Relaxed structures: Pt2PdNi6

In Pt2PdNi6, one Pd atom in 4 was replaced by Mn or Zn. All runs used one cell of 36 atoms, in which the atoms and the lattice relaxed.

Pt2PdNi6 (P42/mnm), spin-polarized, relaxed in r2SCAN:
{"group": "P4_2/mnm", "cell": {"a": 7.699, "c": 3.722}, "sites": [["Ni", "4f", 0.1652, 0.8348, 0.5], ["Ni", "8i", 0.008, 0.342, 0], ["Pd", "2a", 0, 0, 0], ["Pt", "4g", 0.1783, 0.1783, 0.5]]}

Mn substituting for Pd in Pt2PdNi6 (P42/mnm), 1 in 4, spin-polarized, relaxed in r2SCAN:
{"group": "Cmmm", "cell": {"a": 10.854, "b": 10.93, "c": 7.415}, "sites": [["Mn", "2a", 0, 0, 0], ["Ni", "4g", 0.1663, 0.5, 0], ["Ni", "4h", 0.1643, 0.5, 0.5], ["Ni", "8n", 0, 0.1646, 0.2501], ["Ni", "8p", 0.1734, 0.1662, 0], ["Ni", "8q", 0.175, 0.1678, 0.5], ["Ni", "16r", 0.1679, 0.3253, 0.25], ["Pd", "2d", 0, 0, 0.5], ["Pd", "4l", 0, 0.5, 0.2475], ["Pt", "4i", 0, 0.3212, 0], ["Pt", "4j", 0, 0.3252, 0.5], ["Pt", "8o", 0.1752, 0, 0.2479]]}

Mn substituting for Pd in Pt2PdNi6 (P42/mnm), 1 in 4, spin-polarized, relaxed in PBEsol:
{"group": "Cmmm", "cell": {"a": 10.8, "b": 10.87, "c": 7.323}, "sites": [["Mn", "2a", 0, 0, 0], ["Ni", "4g", 0.1656, 0.5, 0], ["Ni", "4h", 0.1656, 0.5, 0.5], ["Ni", "8n", 0, 0.1645, 0.2463], ["Ni", "8p", 0.1712, 0.1668, 0], ["Ni", "8q", 0.1736, 0.1673, 0.5], ["Ni", "16r", 0.1685, 0.3264, 0.2497], ["Pd", "2d", 0, 0, 0.5], ["Pd", "4l", 0, 0.5, 0.2502], ["Pt", "4i", 0, 0.3245, 0], ["Pt", "4j", 0, 0.3239, 0.5], ["Pt", "8o", 0.1735, 0, 0.2459]]}

Zn substituting for Pd in Pt2PdNi6 (P42/mnm), 1 in 4, spin-polarized, relaxed in r2SCAN:
{"group": "Cmmm", "cell": {"a": 10.852, "b": 10.931, "c": 7.398}, "sites": [["Ni", "4g", 0.1664, 0.5, 0], ["Ni", "4h", 0.1659, 0.5, 0.5], ["Ni", "8n", 0, 0.1649, 0.249], ["Ni", "8p", 0.1732, 0.1669, 0], ["Ni", "8q", 0.1747, 0.1678, 0.5], ["Ni", "16r", 0.1679, 0.3255, 0.25], ["Pd", "2d", 0, 0, 0.5], ["Pd", "4l", 0, 0.5, 0.2493], ["Pt", "4i", 0, 0.3218, 0], ["Pt", "4j", 0, 0.3238, 0.5], ["Pt", "8o", 0.175, 0, 0.2474], ["Zn", "2a", 0, 0, 0]]}

Zn substituting for Pd in Pt2PdNi6 (P42/mnm), 1 in 4, spin-polarized, relaxed in PBEsol:
{"group": "Cmmm", "cell": {"a": 10.806, "b": 10.865, "c": 7.33}, "sites": [["Ni", "4g", 0.1652, 0.5, 0], ["Ni", "4h", 0.1662, 0.5, 0.5], ["Ni", "8n", 0, 0.1647, 0.2479], ["Ni", "8p", 0.1724, 0.1672, 0], ["Ni", "8q", 0.1738, 0.1676, 0.5], ["Ni", "16r", 0.1682, 0.3259, 0.2495], ["Pd", "2d", 0, 0, 0.5], ["Pd", "4l", 0, 0.5, 0.2515], ["Pt", "4i", 0, 0.3243, 0], ["Pt", "4j", 0, 0.3233, 0.5], ["Pt", "8o", 0.1744, 0, 0.2468], ["Zn", "2a", 0, 0, 0]]}
